Relaxed structures: Mo3Ag

In Mo3Ag, every Mo atom was replaced by Nb or W. Each began in the structure of Mo3Ag, and the atoms and the lattice relaxed within its symmetry.

Mo3Ag (Cmmm), relaxed in PBEsol (our DFT code):
{"group": "Cmmm", "cell": {"a": 3.173, "b": 4.348, "c": 9.067}, "sites": [["Ag", "2a", 0, 0, 0], ["Mo", "2d", 0, 0, 0.5], ["Mo", "4l", 0, 0.5, 0.2603]]}

Mo3Ag (Cmmm), relaxed in WC (SIESTA):
{"group": "Cmmm", "cell": {"a": 3.183, "b": 4.372, "c": 9.105}, "sites": [["Ag", "2a", 0, 0, 0], ["Mo", "2d", 0, 0, 0.5], ["Mo", "4l", 0, 0.5, 0.2605]]}

Nb3Ag (Cmmm), relaxed in PBEsol (our DFT code):
{"group": "Cmmm", "cell": {"a": 3.348, "b": 4.383, "c": 9.401}, "sites": [["Ag", "2a", 0, 0, 0], ["Nb", "2d", 0, 0, 0.5], ["Nb", "4l", 0, 0.5, 0.2517]]}

Nb3Ag (Cmmm), relaxed in PBE (GPAW):
{"group": "Cmmm", "cell": {"a": 3.381, "b": 4.448, "c": 9.516}, "sites": [["Ag", "2a", 0, 0, 0], ["Nb", "2d", 0, 0, 0.5], ["Nb", "4l", 0, 0.5, 0.2536]]}

Nb3Ag (Cmmm), relaxed in r2SCAN (our DFT code):
{"group": "Cmmm", "cell": {"a": 3.384, "b": 4.415, "c": 9.509}, "sites": [["Ag", "2a", 0, 0, 0], ["Nb", "2d", 0, 0, 0.5], ["Nb", "4l", 0, 0.5, 0.2527]]}

Nb3Ag (Cmmm), relaxed in WC (SIESTA):
{"group": "Cmmm", "cell": {"a": 3.35, "b": 4.414, "c": 9.43}, "sites": [["Ag", "2a", 0, 0, 0], ["Nb", "2d", 0, 0, 0.5], ["Nb", "4l", 0, 0.5, 0.2523]]}

W3Ag (Cmmm), relaxed in PBE (GPAW):
{"group": "Cmmm", "cell": {"a": 3.201, "b": 4.453, "c": 9.234}, "sites": [["Ag", "2a", 0, 0, 0], ["W", "2d", 0, 0, 0.5], ["W", "4l", 0, 0.5, 0.2601]]}

W3Ag (Cmmm), relaxed in WC (SIESTA):
{"group": "Cmmm", "cell": {"a": 3.186, "b": 4.42, "c": 9.151}, "sites": [["Ag", "2a", 0, 0, 0], ["W", "2d", 0, 0, 0.5], ["W", "4l", 0, 0.5, 0.2587]]}

Nb3Ag (Cmmm), held on the lattice of Mo3Ag, relaxed in PBEsol (our DFT code):
{"group": "Cmmm", "cell": {"a": 3.173, "b": 4.348, "c": 9.066}, "sites": [["Ag", "2a", 0, 0, 0], ["Nb", "2d", 0, 0, 0.5], ["Nb", "4l", 0, 0.5, 0.2504]]}

Nb3Ag (Cmmm), held on the lattice of Mo3Ag, relaxed in PBE (GPAW):
{"group": "Cmmm", "cell": {"a": 3.201, "b": 4.408, "c": 9.191}, "sites": [["Ag", "2a", 0, 0, 0], ["Nb", "2d", 0, 0, 0.5], ["Nb", "4l", 0, 0.5, 0.2516]]}

Nb3Ag (Cmmm), held on the lattice of Mo3Ag, relaxed in r2SCAN (our DFT code):
{"group": "Cmmm", "cell": {"a": 3.187, "b": 4.387, "c": 9.152}, "sites": [["Ag", "2a", 0, 0, 0], ["Nb", "2d", 0, 0, 0.5], ["Nb", "4l", 0, 0.5, 0.251]]}

Nb3Ag (Cmmm), held on the lattice of Mo3Ag, relaxed in WC (SIESTA):
{"group": "Cmmm", "cell": {"a": 3.183, "b": 4.372, "c": 9.105}, "sites": [["Ag", "2a", 0, 0, 0], ["Nb", "2d", 0, 0, 0.5], ["Nb", "4l", 0, 0.5, 0.2508]]}
